Computed properties of ZrFeH (Pmma)

This crystal was built from TiFeH (Pmma) by replacing Ti by Zr.

How was it computed?
Structure relaxed by PBEsol in the program VASP. Also run on that structure: the hybrid HSE06 (our DFT code). Relaxed separately: the machine-learned potential SevenNet-l3i5.

Computing times, on virtual CPUs of a shared AMD EPYC server
Method | k-points | One run
PBEsol (VASP) | 9×12×9 | not given
r2SCAN (our DFT code) | 9×12×9 | 80 s on 1 CPU
HSE06 (our DFT code) | 7×10×7 | 3 min on 6 CPUs
HISS (our DFT code) | 7×10×7 | 2.7 min on 6 CPUs
RPA@PBEsol (VASP) | n/a | not given
SevenNet-l3i5 | n/a | under 1 s on 1 CPU
PBEsol+DMFT (w2dynamics) | 14×10×10 | not given
One run is the wall time to compute the 6-atom cell from scratch, at fixed geometry with those k-points, plus any analysis of its bands, orbitals and charges, which differs between methods. The RPA's time for a cell covers about twenty starts of its program, on the primitive cell and several k-meshes, which count as one run. DMFT's k-points and times are for primitive cells, which can have fewer atoms, and one run covers its bands and all the iterations of its loop.

The anisotropy is the energy with the spins across an axis, as a mean over such directions, less that with them along it. Here that axis is the orthorhombic axis of 4.61 Å. It is the spin-orbit part alone, with no dipolar or shape energy, for a perfectly ordered crystal at 0 K, from the magnetic force theorem on a finer k-mesh than the one listed (in the first method, 14×20×14). In tests on 17 metals, PBEsol gave the measured sign for 16, but came within a factor of two for only 10. HSE06 tends to make a metal's bands too wide and its moments too large, so a GGA is often nearer to measurement. The spins were started parallel, and another order may lie lower.

Where are the atoms?
The crystal is orthorhombic (Pmma). Its primitive cell in POSCAR format:
ZrFeH
1.0
4.5306 0 0
0 3.1991 0
0 0 4.6148
H Zr Fe
2 2 2
Direct
0.5 0.5 0
0 0.5 0
0.75 0 0.2559
0.25 0 0.7441
0.75 0.5 0.7172
0.25 0.5 0.2828

What does the calculation predict?
Formation energy (eV/atom): PBEsol gives −0.341, SevenNet-l3i5 gives −0.315
Spin moment per atom (μB): PBEsol gives 0.32, HSE06 gives 0.35
Volume per atom (Å³): PBEsol gives 11.15, SevenNet-l3i5 gives 11.23
Magnetocrystalline anisotropy (positive for an easy axis), in meV/atom: PBEsol gives −0.014
Magnetocrystalline anisotropy per volume (positive for an easy axis), in MJ/m³: PBEsol gives −0.20

It has no band gap in PBEsol, and the states at the Fermi level are mainly Fe d and Zr d. It has none in HSE06 or HISS either. Dynamical mean-field theory (PBEsol+DMFT in w2dynamics; U = 6.6 eV and J = 0.82 eV on Fe d) describes the paramagnet at 600 K. Such results depend on U and J. The paramagnet is a metal whose quasiparticles are damped, so its mass enhancement is rough. It has a mass enhancement of 2.2 and unscreened d moments of up to 0.8 μB.

What is known of its stability?
At 0 K, PBEsol in our DFT code finds no imaginary vibration at the zone centre. The RPA's numerical error is about 5 meV per atom in a crystal with a clear gap and 15 in one without (40 in a magnetic metal), or at times three times that, so it doesn't resolve smaller differences. Its formation energies count from magnetic elements whose own energies can be 0.1 to 0.2 eV per atom off. In RPA@PBEsol (VASP), at the PBEsol geometry and so with some strain energy, this crystal's formation energy from the elements is −0.227 eV/atom.